Tetragonal RhCoAl2 from first principles

This crystal was built from RhNiAl2 (P4/mmm; itself made from NiAl by substitution) by replacing Ni by Co.

How was it computed?
Structure relaxed by PBEsol in the program VASP. Relaxed separately: the machine-learned potential SevenNet-0.

Computing times, on virtual CPUs of a shared server
Method | k-points | One run
PBEsol (VASP) | 14×14×7 | 2.8 min on 1 CPU
SevenNet-0 | n/a | under 1 s on 1 CPU
One run is the wall time to compute the 4-atom cell from scratch, at fixed geometry with those k-points, plus any analysis of its bands, orbitals and charges, which differs between methods.

The density of states is a broadened average over interpolated bands, and can be 20% or more from the value at the Fermi level itself. The Fermi velocity is from interpolated bands, which at times puts it 10 to 20% too low. The spins were started parallel, and another order may lie lower.

Where are the atoms?
The crystal is tetragonal (P4/mmm). Its primitive cell in POSCAR format:
RhCoAl2
1.0
2.9086 0 0
0 2.9086 0
0 0 5.7788
Al Co Rh
2 1 1
Direct
0.5 0.5 0.2368
0.5 0.5 0.7632
0 0 0
0 0 0.5

What is known of its stability?
At 0 K, SevenNet-0 finds no imaginary vibration in a supercell of 16 atoms.

What does the calculation predict?
Property | PBEsol | SevenNet-0
Formation energy (eV/atom) | −0.850 | −0.863
Spin moment per atom (μB) | 0.04 | n/a
Volume per atom (Å³) | 12.22 | 12.67
Bulk modulus (GPa) | n/a | 188
Density of states at E_F (states/eV per atom) | 0.37 | n/a
Mean Fermi velocity (10⁵ m/s) | 3.4 | n/a

It has no band gap in PBEsol.